Relaxed structures: Ba2ZrTiO6

Hydrostatic pressure was applied to Ba2ZrTiO6. The atoms and the lattice relaxed at each pressure.

Ba2ZrTiO6 (Pmm2), unstable to distortion according to a learned potential, relaxed in PBE:
{"group": "Pmm2", "cell": {"a": 4.137, "b": 8.173, "c": 4.218}, "sites": [["Ba", "2g", 0, 0.241, 0.0109], ["O", "1a", 0, 0, 0.4915], ["O", "1b", 0, 0.5, 0.4911], ["O", "1c", 0.5, 0, 0.9639], ["O", "1d", 0.5, 0.5, 0.9931], ["O", "2h", 0.5, 0.2387, 0.4819], ["Ti", "1c", 0.5, 0, 0.5347], ["Zr", "1d", 0.5, 0.5, 0.4998]]}

Ba2ZrTiO6 (Pmm2), at 3 GPa, relaxed in PBE:
{"group": "Pmm2", "cell": {"a": 4.113, "b": 8.129, "c": 4.175}, "sites": [["Ba", "2g", 0, 0.241, 0.0082], ["O", "1a", 0, 0, 0.4921], ["O", "1b", 0, 0.5, 0.4931], ["O", "1c", 0.5, 0, 0.9682], ["O", "1d", 0.5, 0.5, 0.994], ["O", "2h", 0.5, 0.2387, 0.4826], ["Ti", "1c", 0.5, 0, 0.5322], ["Zr", "1d", 0.5, 0.5, 0.4986]]}

Ba2ZrTiO6 (Pmm2), at 6 GPa, relaxed in PBE:
{"group": "Pmm2", "cell": {"a": 4.09, "b": 8.087, "c": 4.139}, "sites": [["Ba", "2g", 0, 0.241, 0.0063], ["O", "1a", 0, 0, 0.4926], ["O", "1b", 0, 0.5, 0.4943], ["O", "1c", 0.5, 0, 0.9719], ["O", "1d", 0.5, 0.5, 0.9944], ["O", "2h", 0.5, 0.2387, 0.4831], ["Ti", "1c", 0.5, 0, 0.5299], ["Zr", "1d", 0.5, 0.5, 0.498]]}

Ba2ZrTiO6 (Pmm2), at 9 GPa, relaxed in PBE:
{"group": "Pmm2", "cell": {"a": 4.069, "b": 8.048, "c": 4.107}, "sites": [["Ba", "2g", 0, 0.2411, 0.0048], ["O", "1a", 0, 0, 0.4929], ["O", "1b", 0, 0.5, 0.4951], ["O", "1c", 0.5, 0, 0.9752], ["O", "1d", 0.5, 0.5, 0.9947], ["O", "2h", 0.5, 0.2387, 0.4836], ["Ti", "1c", 0.5, 0, 0.5276], ["Zr", "1d", 0.5, 0.5, 0.4975]]}

Ba2ZrTiO6 (Pmm2), at 12 GPa, relaxed in PBE:
{"group": "Pmm2", "cell": {"a": 4.048, "b": 8.012, "c": 4.079}, "sites": [["Ba", "2g", 0, 0.2411, 0.0035], ["O", "1a", 0, 0, 0.4933], ["O", "1b", 0, 0.5, 0.4958], ["O", "1c", 0.5, 0, 0.9781], ["O", "1d", 0.5, 0.5, 0.9949], ["O", "2h", 0.5, 0.2388, 0.4841], ["Ti", "1c", 0.5, 0, 0.5253], ["Zr", "1d", 0.5, 0.5, 0.4972]]}
